Relaxed structures: In3Ga2Al3N8

In In3Ga2Al3N8, every In atom was replaced by Sc or Y. Each began in the structure of In3Ga2Al3N8, and the atoms and the lattice relaxed within its symmetry.

In3Ga2Al3N8 (Pm), relaxed in SCAN (VASP):
{"group": "Pm", "cell": {"a": 5.75, "b": 3.264, "c": 10.58, "beta": 90.06}, "sites": [["Al", "1a", 0.6659, 0, 0.7479], ["Al", "1b", 0.8284, 0.5, 0.5015], ["Al", "1b", 0.8293, 0.5, 0.9993], ["Ga", "1a", 0.3447, 0, 0.4991], ["Ga", "1a", 0.6727, 0, 0.2529], ["In", "1a", 0.343, 0, 0.9991], ["In", "1b", 0.1535, 0.5, 0.7438], ["In", "1b", 0.159, 0.5, 0.2565], ["N", "1a", 0.3594, 0, 0.7989], ["N", "1a", 0.3614, 0, 0.3164], ["N", "1a", 0.6808, 0, 0.5653], ["N", "1a", 0.6961, 0, 0.065], ["N", "1b", 0.1358, 0.5, 0.0543], ["N", "1b", 0.1582, 0.5, 0.5409], ["N", "1b", 0.8013, 0.5, 0.816], ["N", "1b", 0.8106, 0.5, 0.3232]]}

Sc3Ga2Al3N8 (Pm), relaxed in PBEsol (VASP):
{"group": "Pm", "cell": {"a": 5.782, "b": 3.274, "c": 10.104, "beta": 90.12}, "sites": [["Al", "1a", 0.6654, 0, 0.7535], ["Al", "1b", 0.8214, 0.5, 0.5039], ["Al", "1b", 0.836, 0.5, 0.9993], ["Ga", "1a", 0.343, 0, 0.4984], ["Ga", "1a", 0.6729, 0, 0.2504], ["N", "1a", 0.3519, 0, 0.8041], ["N", "1a", 0.3533, 0, 0.3033], ["N", "1a", 0.6714, 0, 0.5631], ["N", "1a", 0.6952, 0, 0.0573], ["N", "1b", 0.1474, 0.5, 0.0549], ["N", "1b", 0.1562, 0.5, 0.5401], ["N", "1b", 0.8097, 0.5, 0.3188], ["N", "1b", 0.8139, 0.5, 0.8094], ["Sc", "1a", 0.3423, 0, 0.0094], ["Sc", "1b", 0.1559, 0.5, 0.264], ["Sc", "1b", 0.1639, 0.5, 0.7503]]}

Sc3Ga2Al3N8 (Pm), relaxed in SCAN (VASP):
{"group": "Pm", "cell": {"a": 5.778, "b": 3.271, "c": 10.161, "beta": 90.14}, "sites": [["Al", "1a", 0.6647, 0, 0.7526], ["Al", "1b", 0.8221, 0.5, 0.5025], ["Al", "1b", 0.8353, 0.5, 0.9999], ["Ga", "1a", 0.3439, 0, 0.4989], ["Ga", "1a", 0.6736, 0, 0.2501], ["N", "1a", 0.3522, 0, 0.8022], ["N", "1a", 0.3557, 0, 0.3056], ["N", "1a", 0.6747, 0, 0.5637], ["N", "1a", 0.6954, 0, 0.0582], ["N", "1b", 0.1456, 0.5, 0.0552], ["N", "1b", 0.1555, 0.5, 0.5395], ["N", "1b", 0.8104, 0.5, 0.3194], ["N", "1b", 0.8105, 0.5, 0.8114], ["Sc", "1a", 0.3416, 0, 0.0074], ["Sc", "1b", 0.1576, 0.5, 0.2646], ["Sc", "1b", 0.1611, 0.5, 0.7488]]}

Y3Ga2Al3N8 (Pm), relaxed in r2SCAN (VASP):
{"group": "Pm", "cell": {"a": 6.067, "b": 3.36, "c": 10.357, "beta": 90.57}, "sites": [["Al", "1a", 0.6586, 0, 0.753], ["Al", "1b", 0.8128, 0.5, 0.5035], ["Al", "1b", 0.8437, 0.5, 0.0022], ["Ga", "1a", 0.349, 0, 0.4941], ["Ga", "1a", 0.6715, 0, 0.2565], ["N", "1a", 0.3618, 0, 0.795], ["N", "1a", 0.3651, 0, 0.3031], ["N", "1a", 0.6772, 0, 0.5661], ["N", "1a", 0.725, 0, 0.0696], ["N", "1b", 0.1439, 0.5, 0.0437], ["N", "1b", 0.1545, 0.5, 0.5249], ["N", "1b", 0.7889, 0.5, 0.3269], ["N", "1b", 0.7902, 0.5, 0.8173], ["Y", "1a", 0.3634, 0, 0.0095], ["Y", "1b", 0.1426, 0.5, 0.2677], ["Y", "1b", 0.1519, 0.5, 0.7468]]}

Y3Ga2Al3N8 (Pm), relaxed in PBEsol (VASP):
{"group": "Pm", "cell": {"a": 6.054, "b": 3.356, "c": 10.306, "beta": 90.54}, "sites": [["Al", "1a", 0.6596, 0, 0.7535], ["Al", "1b", 0.812, 0.5, 0.5039], ["Al", "1b", 0.8435, 0.5, 0.0024], ["Ga", "1a", 0.3486, 0, 0.4944], ["Ga", "1a", 0.6719, 0, 0.256], ["N", "1a", 0.3608, 0, 0.7962], ["N", "1a", 0.3651, 0, 0.3026], ["N", "1a", 0.6743, 0, 0.5655], ["N", "1a", 0.7231, 0, 0.0685], ["N", "1b", 0.1449, 0.5, 0.0453], ["N", "1b", 0.1544, 0.5, 0.5248], ["N", "1b", 0.7895, 0.5, 0.3256], ["N", "1b", 0.7932, 0.5, 0.8159], ["Y", "1a", 0.3622, 0, 0.0105], ["Y", "1b", 0.1436, 0.5, 0.2684], ["Y", "1b", 0.1532, 0.5, 0.7466]]}

Y3Ga2Al3N8 (Pm), relaxed in SCAN (VASP):
{"group": "Pm", "cell": {"a": 6.06, "b": 3.356, "c": 10.345, "beta": 90.58}, "sites": [["Al", "1a", 0.6595, 0, 0.7527], ["Al", "1b", 0.8129, 0.5, 0.504], ["Al", "1b", 0.8439, 0.5, 0.0022], ["Ga", "1a", 0.3491, 0, 0.4943], ["Ga", "1a", 0.67, 0, 0.2566], ["N", "1a", 0.3627, 0, 0.7945], ["N", "1a", 0.364, 0, 0.3035], ["N", "1a", 0.6777, 0, 0.5661], ["N", "1a", 0.725, 0, 0.0697], ["N", "1b", 0.144, 0.5, 0.0436], ["N", "1b", 0.1543, 0.5, 0.5248], ["N", "1b", 0.7881, 0.5, 0.3274], ["N", "1b", 0.7911, 0.5, 0.817], ["Y", "1a", 0.3634, 0, 0.0093], ["Y", "1b", 0.1415, 0.5, 0.2679], ["Y", "1b", 0.1528, 0.5, 0.7465]]}

Y3Ga2Al3N8 (Pm), held on the lattice of In3Ga2Al3N8, relaxed in r2SCAN (VASP):
{"group": "Pm", "cell": {"a": 5.761, "b": 3.271, "c": 10.585, "beta": 90.07}, "sites": [["Al", "1a", 0.6426, 0, 0.7493], ["Al", "1b", 0.8249, 0.5, 0.5013], ["Al", "1b", 0.8557, 0.5, 0.0077], ["Ga", "1a", 0.3434, 0, 0.496], ["Ga", "1a", 0.6709, 0, 0.2605], ["N", "1a", 0.3357, 0, 0.7833], ["N", "1a", 0.3599, 0, 0.3133], ["N", "1a", 0.6906, 0, 0.5717], ["N", "1a", 0.7454, 0, 0.0819], ["N", "1b", 0.1576, 0.5, 0.5288], ["N", "1b", 0.1686, 0.5, 0.0375], ["N", "1b", 0.7562, 0.5, 0.8335], ["N", "1b", 0.7919, 0.5, 0.3315], ["Y", "1a", 0.3913, 0, 0.9893], ["Y", "1b", 0.1192, 0.5, 0.7406], ["Y", "1b", 0.1462, 0.5, 0.2535]]}

Y3Ga2Al3N8 (Pm), held on the lattice of In3Ga2Al3N8, relaxed in PBEsol (VASP):
{"group": "Pm", "cell": {"a": 5.747, "b": 3.269, "c": 10.588, "beta": 90.07}, "sites": [["Al", "1a", 0.6432, 0, 0.7493], ["Al", "1b", 0.8239, 0.5, 0.5007], ["Al", "1b", 0.8552, 0.5, 0.0079], ["Ga", "1a", 0.3435, 0, 0.4966], ["Ga", "1a", 0.6719, 0, 0.2596], ["N", "1a", 0.3337, 0, 0.7843], ["N", "1a", 0.361, 0, 0.3143], ["N", "1a", 0.6879, 0, 0.5709], ["N", "1a", 0.7426, 0, 0.0812], ["N", "1b", 0.1578, 0.5, 0.5292], ["N", "1b", 0.1702, 0.5, 0.0398], ["N", "1b", 0.7578, 0.5, 0.8328], ["N", "1b", 0.7936, 0.5, 0.33], ["Y", "1a", 0.3897, 0, 0.9894], ["Y", "1b", 0.1191, 0.5, 0.7398], ["Y", "1b", 0.149, 0.5, 0.2542]]}
